Trigonal SnGeS2 from first principles

SnGeS2 was modelled from SnGeTe2 (R3m; itself made from GeTe by substitution) by replacing Te by S.

Method
We optimised the atoms and lattice with plane-wave PBE in VASP, keeping the symmetry. We then ran GLLB-SC (GPAW) and the hybrid HSE06@PBE (GPAW) on the result. For comparison we relaxed it with the machine-learned potential PET-OMAD-S.

Computing times, on virtual CPUs of a shared server
Method | k-points | One run
PBE (VASP) | 8×8×8 | not given
GLLB-SC (GPAW) | 8×8×8 | 1.9 min on 2 CPUs
HSE06@PBE (GPAW) | 5×5×5 | 5.9 min on 2 CPUs
G0W0@PBE (VASP) | 4×4×4 | not given
PET-OMAD-S | n/a | under 1 s on 1 CPU
One run is the wall time to compute the 4-atom cell from scratch, at fixed geometry with those k-points, plus any analysis of its bands, orbitals and charges, which differs between methods.

The formation energy's elemental references include the S8 molecule. In PBE, the conduction edge lies off the points of symmetry and was only roughly located, which at times puts the electron mass 10% or more off. In PBE, the valence edge lies off the points of symmetry and was only roughly located, which at times puts the hole mass 10% or more off.

Structure
data_SnGeS2
_symmetry_space_group_name_H-M 'R3m'
_symmetry_Int_Tables_number 160
_cell_length_a 3.958
_cell_length_b 3.958
_cell_length_c 20.411
_cell_angle_alpha 90
_cell_angle_beta 90
_cell_angle_gamma 120
loop_
_atom_site_label
_atom_site_fract_x
_atom_site_fract_y
_atom_site_fract_z
Ge1 0 0 0.4979
Sn1 0 0 0.9977
S1 0 0 0.7688
S2 0 0 0.2565

Sn has 6 S at 2.74 to 3.12 Å; Ge has 6 S at 2.62 to 2.96 Å.

Properties
Property | Method and value
Band gap (eV) | PBE gives 0.35, GLLB-SC gives 0.57, HSE06@PBE gives 0.46
Formation energy (eV/atom) | PBE gives −0.296, PET-OMAD-S gives −0.362
Volume per atom (Å³) | PBE gives 23.07, PET-OMAD-S gives 21.37
Bulk modulus (GPa) | PBE gives 36, PET-OMAD-S gives 50
Harmonic-mean electron mass (m_e) | PBE gives 0.218
Harmonic-mean hole mass (m_e) | PBE gives 0.16, GLLB-SC gives 0.23
Shear modulus (GPa) | PBE gives 21, PET-OMAD-S gives 21
Debye temperature from elasticity (K) | PBE gives 248, PET-OMAD-S gives 245

In PBE the gap is direct.

Stability
The polar vibrations of monochalcogenides of Ge, Sn or Pb are sensitive to the pseudopotential, the basis and, with a narrow gap or none, the k-mesh. Under one functional, two programs can differ on them by tens of cm⁻¹, and even on whether the cell is stable, so a difference between methods needn't come from the functional. At 0 K, PBE finds no imaginary vibration at the zone centre.